Relaxed structures: NiSi2

In NiSi2, one Si atom in 16 was replaced by Ge, As or In. All runs used one cell of 24 atoms, in which the atoms and the lattice relaxed.

Ge substituting for Si in NiSi2 (Fm-3m), 1 in 16, relaxed in r2SCAN (VASP):
{"group": "F-43m", "cell": {"a": 10.811}, "sites": [["Ge", "4a", 0, 0, 0], ["Ni", "16e", 0.1252, 0.1252, 0.6252], ["Ni", "16e", 0.1272, 0.1272, 0.1272], ["Si", "4b", 0, 0, 0.5], ["Si", "4c", 0.25, 0.25, 0.25], ["Si", "4d", 0.25, 0.25, 0.75], ["Si", "24f", 0, 0, 0.2518], ["Si", "24g", 0.0002, 0.25, 0.25]]}

Ge substituting for Si in NiSi2 (Fm-3m), 1 in 16, relaxed in PBEsol (VASP):
{"group": "F-43m", "cell": {"a": 10.818}, "sites": [["Ge", "4a", 0, 0, 0], ["Ni", "16e", 0.1252, 0.1252, 0.6252], ["Ni", "16e", 0.1272, 0.1272, 0.1272], ["Si", "4b", 0, 0, 0.5], ["Si", "4c", 0.25, 0.25, 0.25], ["Si", "4d", 0.25, 0.25, 0.75], ["Si", "24f", 0, 0, 0.2517], ["Si", "24g", 0.0001, 0.25, 0.25]]}

As substituting for Si in NiSi2 (Fm-3m), 1 in 16, relaxed in r2SCAN (VASP):
{"group": "F-43m", "cell": {"a": 10.843}, "sites": [["As", "4a", 0, 0, 0], ["Ni", "16e", 0.125, 0.125, 0.625], ["Ni", "16e", 0.128, 0.128, 0.128], ["Si", "4b", 0, 0, 0.5], ["Si", "4c", 0.25, 0.25, 0.25], ["Si", "4d", 0.25, 0.25, 0.75], ["Si", "24f", 0, 0, 0.2539], ["Si", "24g", 0.0003, 0.25, 0.25]]}

As substituting for Si in NiSi2 (Fm-3m), 1 in 16, relaxed in PBEsol (VASP):
{"group": "F-43m", "cell": {"a": 10.847}, "sites": [["As", "4a", 0, 0, 0], ["Ni", "16e", 0.1249, 0.1249, 0.6249], ["Ni", "16e", 0.1279, 0.1279, 0.1279], ["Si", "4b", 0, 0, 0.5], ["Si", "4c", 0.25, 0.25, 0.25], ["Si", "4d", 0.25, 0.25, 0.75], ["Si", "24f", 0, 0, 0.2536], ["Si", "24g", 0.0002, 0.25, 0.25]]}

In substituting for Si in NiSi2 (Fm-3m), 1 in 16, relaxed in r2SCAN (VASP):
{"group": "F-43m", "cell": {"a": 10.869}, "sites": [["In", "4a", 0, 0, 0], ["Ni", "16e", 0.1249, 0.1249, 0.6249], ["Ni", "16e", 0.1308, 0.1308, 0.1308], ["Si", "4b", 0, 0, 0.5], ["Si", "4c", 0.25, 0.25, 0.25], ["Si", "4d", 0.25, 0.25, 0.75], ["Si", "24f", 0, 0, 0.253], ["Si", "24g", 0.0008, 0.25, 0.25]]}

In substituting for Si in NiSi2 (Fm-3m), 1 in 16, relaxed in PBEsol (VASP):
{"group": "F-43m", "cell": {"a": 10.878}, "sites": [["In", "4a", 0, 0, 0], ["Ni", "16e", 0.125, 0.125, 0.625], ["Ni", "16e", 0.1307, 0.1307, 0.1307], ["Si", "4b", 0, 0, 0.5], ["Si", "4c", 0.25, 0.25, 0.25], ["Si", "4d", 0.25, 0.25, 0.75], ["Si", "24f", 0, 0, 0.2529], ["Si", "24g", 0.0006, 0.25, 0.25]]}
